Relaxed structures: InAl3As4

Hydrostatic pressure was applied to InAl3As4. The atoms and the lattice relaxed at each pressure.

InAl3As4 (P2/m), unstable to distortion according to a learned potential, relaxed in r2SCAN (VASP):
{"group": "P2/m", "cell": {"a": 6.171, "b": 3.8, "c": 6.643, "beta": 91.22}, "sites": [["Al", "1a", 0, 0, 0], ["Al", "1d", 0.5, 0, 0], ["Al", "1f", 0, 0.5, 0.5], ["As", "2m", 0.2229, 0, 0.6778], ["As", "2n", 0.25, 0.5, 0.1549], ["In", "1h", 0.5, 0.5, 0.5]]}

InAl3As4 (P2/m), unstable to distortion according to a learned potential, relaxed in PBEsol (VASP):
{"group": "P2/m", "cell": {"a": 6.207, "b": 3.79, "c": 6.59, "beta": 91.14}, "sites": [["Al", "1a", 0, 0, 0], ["Al", "1d", 0.5, 0, 0], ["Al", "1f", 0, 0.5, 0.5], ["As", "2m", 0.2249, 0, 0.6776], ["As", "2n", 0.2483, 0.5, 0.1548], ["In", "1h", 0.5, 0.5, 0.5]]}

InAl3As4 (P2/m), unstable to distortion according to a learned potential, relaxed in rev-vdW-DF2 (CP2K):
{"group": "P2/m", "cell": {"a": 6.312, "b": 3.835, "c": 6.695, "beta": 91.51}, "sites": [["Al", "1a", 0, 0, 0], ["Al", "1d", 0.5, 0, 0], ["Al", "1f", 0, 0.5, 0.5], ["As", "2m", 0.2211, 0, 0.6784], ["As", "2n", 0.2498, 0.5, 0.1532], ["In", "1h", 0.5, 0.5, 0.5]]}

InAl3As4 (P2/m), at 2.5 GPa, relaxed in r2SCAN (VASP):
{"group": "P2/m", "cell": {"a": 6.119, "b": 3.763, "c": 6.578, "beta": 90.98}, "sites": [["Al", "1a", 0, 0, 0], ["Al", "1d", 0.5, 0, 0], ["Al", "1f", 0, 0.5, 0.5], ["As", "2m", 0.2241, 0, 0.6776], ["As", "2n", 0.249, 0.5, 0.1553], ["In", "1h", 0.5, 0.5, 0.5]]}

InAl3As4 (P2/m), at 2.5 GPa, relaxed in PBEsol (VASP):
{"group": "P2/m", "cell": {"a": 6.159, "b": 3.75, "c": 6.521, "beta": 90.93}, "sites": [["Al", "1a", 0, 0, 0], ["Al", "1d", 0.5, 0, 0], ["Al", "1f", 0, 0.5, 0.5], ["As", "2m", 0.2261, 0, 0.6774], ["As", "2n", 0.2475, 0.5, 0.155], ["In", "1h", 0.5, 0.5, 0.5]]}

InAl3As4 (P2/m), at 2.5 GPa, relaxed in rev-vdW-DF2 (CP2K):
{"group": "P2/m", "cell": {"a": 6.249, "b": 3.794, "c": 6.616, "beta": 91.25}, "sites": [["Al", "1a", 0, 0, 0], ["Al", "1d", 0.5, 0, 0], ["Al", "1f", 0, 0.5, 0.5], ["As", "2m", 0.2226, 0, 0.6782], ["As", "2n", 0.2487, 0.5, 0.1537], ["In", "1h", 0.5, 0.5, 0.5]]}

InAl3As4 (P2/m), at 5 GPa, relaxed in r2SCAN (VASP):
{"group": "P2/m", "cell": {"a": 6.075, "b": 3.73, "c": 6.522, "beta": 90.86}, "sites": [["Al", "1a", 0, 0, 0], ["Al", "1d", 0.5, 0, 0], ["Al", "1f", 0, 0.5, 0.5], ["As", "2m", 0.2249, 0, 0.6776], ["As", "2n", 0.2483, 0.5, 0.1554], ["In", "1h", 0.5, 0.5, 0.5]]}

InAl3As4 (P2/m), at 5 GPa, relaxed in PBEsol (VASP):
{"group": "P2/m", "cell": {"a": 6.117, "b": 3.716, "c": 6.461, "beta": 90.8}, "sites": [["Al", "1a", 0, 0, 0], ["Al", "1d", 0.5, 0, 0], ["Al", "1f", 0, 0.5, 0.5], ["As", "2m", 0.2268, 0, 0.6773], ["As", "2n", 0.247, 0.5, 0.155], ["In", "1h", 0.5, 0.5, 0.5]]}

InAl3As4 (P2/m), at 5 GPa, relaxed in rev-vdW-DF2 (CP2K):
{"group": "P2/m", "cell": {"a": 6.197, "b": 3.758, "c": 6.549, "beta": 91.09}, "sites": [["Al", "1a", 0, 0, 0], ["Al", "1d", 0.5, 0, 0], ["Al", "1f", 0, 0.5, 0.5], ["As", "2m", 0.2237, 0, 0.678], ["As", "2n", 0.2479, 0.5, 0.1539], ["In", "1h", 0.5, 0.5, 0.5]]}

InAl3As4 (P2/m), at 7.5 GPa, relaxed in r2SCAN (VASP):
{"group": "P2/m", "cell": {"a": 6.038, "b": 3.699, "c": 6.471, "beta": 90.77}, "sites": [["Al", "1a", 0, 0, 0], ["Al", "1d", 0.5, 0, 0], ["Al", "1f", 0, 0.5, 0.5], ["As", "2m", 0.2255, 0, 0.6777], ["As", "2n", 0.2478, 0.5, 0.1556], ["In", "1h", 0.5, 0.5, 0.5]]}

InAl3As4 (P2/m), at 7.5 GPa, relaxed in PBEsol (VASP):
{"group": "P2/m", "cell": {"a": 6.078, "b": 3.686, "c": 6.408, "beta": 90.7}, "sites": [["Al", "1a", 0, 0, 0], ["Al", "1d", 0.5, 0, 0], ["Al", "1f", 0, 0.5, 0.5], ["As", "2m", 0.2274, 0, 0.6773], ["As", "2n", 0.2465, 0.5, 0.1552], ["In", "1h", 0.5, 0.5, 0.5]]}

InAl3As4 (P2/m), at 7.5 GPa, relaxed in rev-vdW-DF2 (CP2K):
{"group": "P2/m", "cell": {"a": 6.15, "b": 3.725, "c": 6.491, "beta": 90.97}, "sites": [["Al", "1a", 0, 0, 0], ["Al", "1d", 0.5, 0, 0], ["Al", "1f", 0, 0.5, 0.5], ["As", "2m", 0.2246, 0, 0.678], ["As", "2n", 0.2472, 0.5, 0.1541], ["In", "1h", 0.5, 0.5, 0.5]]}
